FeGe3Se2Te2 (Cm)

FeGe3Se2Te2 was built from SnGe3Se2Te2 (Cm; itself made from GeTe by substitution) by replacing Sn by Fe.

How was it computed?
The geometry is from PBEsol (our DFT code, 420 eV cutoff) under symmetry constraints. Values from the machine-learned potential PET-OMat-S and the hybrid HSE06 (our DFT code) follow a separate relaxation.

Computing times, on virtual CPUs of a shared AMD EPYC server
Method | k-points | One run
PBEsol (our DFT code) | 9×9×5 | 3 min on 2 CPUs
HSE06 (our DFT code) | 9×9×5 | 6.1 min on 16 CPUs
HSE06 (VASP) | 5×5×3 | not given
PET-OMat-S | n/a | under 1 s on 1 CPU
PBEsol+DMFT (w2dynamics) | 10×10×6 | not given
One run is the wall time to compute the 8-atom cell from scratch, at fixed geometry with those k-points, plus any analysis of its bands, orbitals and charges, which differs between methods. DMFT's k-points and times are for primitive cells, which can have fewer atoms, and one run covers its bands and all the iterations of its loop.

The density of states is a broadened average over interpolated bands, and can be 20% or more from the value at the Fermi level itself. Bulk FeGe3Se2Te2 was computed with parallel spins. At its relaxed geometry under PBEsol, the lower of two antiparallel starts ends about 70 meV per magnetic atom lower, so the moment, gap and stability given are not the ground state's.

Where are the atoms?
The crystal is monoclinic (Cm). Its primitive cell in POSCAR format:
FeGe3Se2Te2
1.0
6.5532 -1.9833 0.1796
6.5532 1.9833 0.1796
-1.4182 0 6.728
Ge Se Fe Te
3 2 1 2
Direct
0.001 0.001 0.9845
0.7621 0.7621 0.2383
0.4893 0.4893 0.4825
0.8657 0.8657 0.6275
0.3721 0.3721 0.0894
0.2654 0.2654 0.7414
0.6353 0.6353 0.8521
0.1301 0.1301 0.3794

What is known of its stability?
At 0 K, PBEsol finds no imaginary vibration at the zone centre, though PET-OMat-S finds almost no stiffness against one strain.

What does the calculation predict?
Property | PBEsol | PET-OMat-S | HSE06
Formation energy (eV/atom) | −0.029 | −0.036 | −0.157
Spin moment per atom (μB) | 0.46 | n/a | 0.50
Volume per atom (Å³) | 21.99 | 24.52 | 24.81
Density of states at E_F (states/eV per atom) | 0.75 | n/a | n/a

It has no band gap in PBEsol, and the states at the Fermi level are mainly Fe d. r2SCAN in our DFT code has no result, as its relaxation didn't settle in 14 steps. The hybrid HISS in our DFT code has no result, as its relaxation didn't settle in 14 steps. Dynamical mean-field theory (PBEsol+DMFT in w2dynamics; U = 6.6 eV and J = 0.82 eV on Fe d; a static U of 3 eV on Se p and 2 eV on Te p) describes the paramagnet at 600 K. Such results depend on U and J, and some true Mott insulators stay metals. The paramagnet is a bad metal, in which d electrons of Fe scatter too strongly to form quasiparticles, so it has no mass enhancement. It has unscreened d moments of up to 2.9 μB.